Relaxed structures: Sb4As3I3

A uniaxial stress strained Sb4As3I3 along [001]. Positive strain is tensile. Indices refer to the conventional cell of the ordered crystal (Cm). The atoms and the rest of the lattice relaxed, so that the only stress is the imposed one.

Sb4As3I3 (Cm), +1.5% uniaxial strain along [001], relaxed in PBE+D3(BJ) (VASP):
{"group": "Cm", "cell": {"a": 20.964, "b": 4.067, "c": 7.158, "beta": 96.53}, "sites": [["As", "2a", 0.1779, 0, 0.3931], ["As", "2a", 0.1841, 0.5, 0.9034], ["As", "2a", 0.4867, 0.5, 0], ["I", "2a", 0.3046, 0.5, 0.5997], ["I", "2a", 0.3054, 0, 0.0964], ["I", "2a", 0.4952, 0, 0.5022], ["Sb", "2a", 0.1102, 0.5, 0.1981], ["Sb", "2a", 0.1171, 0, 0.7157], ["Sb", "2a", 0.4065, 0.5, 0.266], ["Sb", "2a", 0.4123, 0, 0.8254]]}

Sb4As3I3 (Cm), +3% uniaxial strain along [001], relaxed in PBE+D3(BJ) (VASP):
{"group": "Cm", "cell": {"a": 20.777, "b": 4.051, "c": 7.264, "beta": 96.11}, "sites": [["As", "2a", 0.178, 0, 0.394], ["As", "2a", 0.1834, 0.5, 0.9023], ["As", "2a", 0.4878, 0.5, 0.0007], ["I", "2a", 0.3043, 0, 0.0954], ["I", "2a", 0.3057, 0.5, 0.5998], ["I", "2a", 0.4946, 0, 0.5012], ["Sb", "2a", 0.1104, 0.5, 0.1995], ["Sb", "2a", 0.1163, 0, 0.7154], ["Sb", "2a", 0.4062, 0.5, 0.2645], ["Sb", "2a", 0.4133, 0, 0.8272]]}

Sb4As3I3 (Cm), +4.5% uniaxial strain along [001], relaxed in PBE+D3(BJ) (VASP):
{"group": "Cm", "cell": {"a": 20.6, "b": 4.036, "c": 7.37, "beta": 95.73}, "sites": [["As", "2a", 0.0113, 0, 0.9985], ["As", "2a", 0.3171, 0, 0.0989], ["As", "2a", 0.3219, 0.5, 0.6056], ["I", "2a", 0.0059, 0.5, 0.4996], ["I", "2a", 0.1934, 0, 0.4001], ["I", "2a", 0.1965, 0.5, 0.9052], ["Sb", "2a", 0.086, 0.5, 0.1711], ["Sb", "2a", 0.0939, 0, 0.7364], ["Sb", "2a", 0.3844, 0.5, 0.2849], ["Sb", "2a", 0.3895, 0, 0.7996]]}

Sb4As3I3 (Cm), +4.5% uniaxial strain along [001], other dimensions held, relaxed in PBE+D3(BJ) (VASP):
{"group": "Cm", "cell": {"a": 21.205, "b": 4.083, "c": 7.369, "beta": 97.41}, "sites": [["As", "2a", 0.0144, 0, 0.9989], ["As", "2a", 0.3185, 0, 0.0894], ["As", "2a", 0.3227, 0.5, 0.5994], ["I", "2a", 0.0066, 0.5, 0.4973], ["I", "2a", 0.1923, 0, 0.4054], ["I", "2a", 0.1928, 0.5, 0.913], ["Sb", "2a", 0.0873, 0.5, 0.1774], ["Sb", "2a", 0.0927, 0, 0.7414], ["Sb", "2a", 0.3832, 0.5, 0.2824], ["Sb", "2a", 0.3896, 0, 0.7954]]}
